Relaxed structures: CaRh2Ge2

In CaRh2Ge2, one Ca atom in 5 was replaced by Na, Zr or Hf. All runs used one cell of 25 atoms, in which the atoms and the lattice relaxed.

CaRh2Ge2 (I4/mmm), relaxed in r2SCAN (our DFT code):
{"group": "I4/mmm", "cell": {"a": 4.143, "c": 10.402}, "sites": [["Ca", "2a", 0, 0, 0], ["Ge", "4e", 0, 0, 0.3734], ["Rh", "4d", 0, 0.5, 0.25]]}

CaRh2Ge2 (I4/mmm), relaxed in vdW-DF2 (VASP):
{"group": "I4/mmm", "cell": {"a": 4.301, "c": 10.732}, "sites": [["Ca", "2a", 0, 0, 0], ["Ge", "4e", 0, 0, 0.3727], ["Rh", "4d", 0, 0.5, 0.25]]}

CaRh2Ge2 (I4/mmm), relaxed in HSE06 (our DFT code):
{"group": "I4/mmm", "cell": {"a": 4.141, "c": 10.361}, "sites": [["Ca", "2a", 0, 0, 0], ["Ge", "4e", 0, 0, 0.3724], ["Rh", "4d", 0, 0.5, 0.25]]}

Na substituting for Ca in CaRh2Ge2 (I4/mmm), 1 in 5, relaxed in r2SCAN (our DFT code):
{"group": "I4/m", "cell": {"a": 9.252, "c": 10.409}, "sites": [["Ca", "8h", 0.1005, 0.6987, 0.5], ["Ge", "4e", 0, 0, 0.374], ["Ge", "16i", 0.0996, 0.7014, 0.1272], ["Na", "2a", 0, 0, 0], ["Rh", "4d", 0, 0.5, 0.25], ["Rh", "16i", 0.0999, 0.2002, 0.2514]]}

Na substituting for Ca in CaRh2Ge2 (I4/mmm), 1 in 5, relaxed in PBEsol (our DFT code):
{"group": "I4/m", "cell": {"a": 9.198, "c": 10.351}, "sites": [["Ca", "8h", 0.1002, 0.6988, 0.5], ["Ge", "4e", 0, 0, 0.3751], ["Ge", "16i", 0.0995, 0.7013, 0.126], ["Na", "2a", 0, 0, 0], ["Rh", "4d", 0, 0.5, 0.25], ["Rh", "16i", 0.1, 0.2002, 0.2515]]}

Na substituting for Ca in CaRh2Ge2 (I4/mmm), 1 in 5, relaxed in vdW-DF2 (VASP):
{"group": "I4/m", "cell": {"a": 9.611, "c": 10.748}, "sites": [["Ca", "8h", 0.1009, 0.6987, 0.5], ["Ge", "4e", 0, 0, 0.3733], ["Ge", "16i", 0.0992, 0.7017, 0.1282], ["Na", "2a", 0, 0, 0], ["Rh", "4d", 0, 0.5, 0.25], ["Rh", "16i", 0.1001, 0.2004, 0.2522]]}

Na substituting for Ca in CaRh2Ge2 (I4/mmm), 1 in 5, relaxed in HSE06 (our DFT code):
{"group": "I4/m", "cell": {"a": 9.252, "c": 10.367}, "sites": [["Ca", "8h", 0.1002, 0.6988, 0.5], ["Ge", "4e", 0, 0, 0.3727], ["Ge", "16i", 0.0994, 0.7016, 0.1284], ["Na", "2a", 0, 0, 0], ["Rh", "4d", 0, 0.5, 0.25], ["Rh", "16i", 0.1, 0.2002, 0.2516]]}

Zr substituting for Ca in CaRh2Ge2 (I4/mmm), 1 in 5, relaxed in r2SCAN (our DFT code):
{"group": "I4/m", "cell": {"a": 9.202, "c": 10.32}, "sites": [["Ca", "8h", 0.0991, 0.7006, 0.5], ["Ge", "4e", 0, 0, 0.3743], ["Ge", "16i", 0.0995, 0.7028, 0.1236], ["Rh", "4d", 0, 0.5, 0.25], ["Rh", "16i", 0.0997, 0.1996, 0.2497], ["Zr", "2a", 0, 0, 0]]}

Zr substituting for Ca in CaRh2Ge2 (I4/mmm), 1 in 5, relaxed in PBEsol (our DFT code):
{"group": "I4/m", "cell": {"a": 9.143, "c": 10.277}, "sites": [["Ca", "8h", 0.0996, 0.7004, 0.5], ["Ge", "4e", 0, 0, 0.3757], ["Ge", "16i", 0.0994, 0.7029, 0.1229], ["Rh", "4d", 0, 0.5, 0.25], ["Rh", "16i", 0.0998, 0.1996, 0.25], ["Zr", "2a", 0, 0, 0]]}

Zr substituting for Ca in CaRh2Ge2 (I4/mmm), 1 in 5, relaxed in vdW-DF2 (VASP):
{"group": "I4/m", "cell": {"a": 9.554, "c": 10.636}, "sites": [["Ca", "8h", 0.0993, 0.7003, 0.5], ["Ge", "4e", 0, 0, 0.3736], ["Ge", "16i", 0.0997, 0.7027, 0.1242], ["Rh", "4d", 0, 0.5, 0.25], ["Rh", "16i", 0.0997, 0.1996, 0.2495], ["Zr", "2a", 0, 0, 0]]}

Zr substituting for Ca in CaRh2Ge2 (I4/mmm), 1 in 5, relaxed in HSE06 (our DFT code):
{"group": "I4/m", "cell": {"a": 9.19, "c": 10.287}, "sites": [["Ca", "8h", 0.0994, 0.7006, 0.5], ["Ge", "4e", 0, 0, 0.3735], ["Ge", "16i", 0.0995, 0.7031, 0.1246], ["Rh", "4d", 0, 0.5, 0.25], ["Rh", "16i", 0.0997, 0.1997, 0.25], ["Zr", "2a", 0, 0, 0]]}

Hf substituting for Ca in CaRh2Ge2 (I4/mmm), 1 in 5, relaxed in r2SCAN (our DFT code):
{"group": "I4/m", "cell": {"a": 9.202, "c": 10.291}, "sites": [["Ca", "8h", 0.0992, 0.7007, 0.5], ["Ge", "4e", 0, 0, 0.3743], ["Ge", "16i", 0.1004, 0.7016, 0.1232], ["Hf", "2a", 0, 0, 0], ["Rh", "4d", 0, 0.5, 0.25], ["Rh", "16i", 0.0993, 0.1991, 0.2476]]}

Hf substituting for Ca in CaRh2Ge2 (I4/mmm), 1 in 5, relaxed in PBEsol (our DFT code):
{"group": "I4/m", "cell": {"a": 9.144, "c": 10.253}, "sites": [["Ca", "8h", 0.0996, 0.7006, 0.5], ["Ge", "4e", 0, 0, 0.3756], ["Ge", "16i", 0.1004, 0.7015, 0.1225], ["Hf", "2a", 0, 0, 0], ["Rh", "4d", 0, 0.5, 0.25], ["Rh", "16i", 0.0993, 0.1991, 0.2479]]}

Hf substituting for Ca in CaRh2Ge2 (I4/mmm), 1 in 5, relaxed in vdW-DF2 (VASP):
{"group": "I4/m", "cell": {"a": 9.561, "c": 10.591}, "sites": [["Ca", "8h", 0.0997, 0.7006, 0.5], ["Ge", "4e", 0, 0, 0.3733], ["Ge", "16i", 0.1014, 0.7005, 0.1238], ["Hf", "2a", 0, 0, 0], ["Rh", "4d", 0, 0.5, 0.25], ["Rh", "16i", 0.0989, 0.1987, 0.246]]}

Hf substituting for Ca in CaRh2Ge2 (I4/mmm), 1 in 5, relaxed in HSE06 (our DFT code):
{"group": "I4/m", "cell": {"a": 9.192, "c": 10.263}, "sites": [["Ca", "8h", 0.0995, 0.7008, 0.5], ["Ge", "4e", 0, 0, 0.3734], ["Ge", "16i", 0.1004, 0.7016, 0.1242], ["Hf", "2a", 0, 0, 0], ["Rh", "4d", 0, 0.5, 0.25], ["Rh", "16i", 0.0993, 0.1991, 0.2479]]}
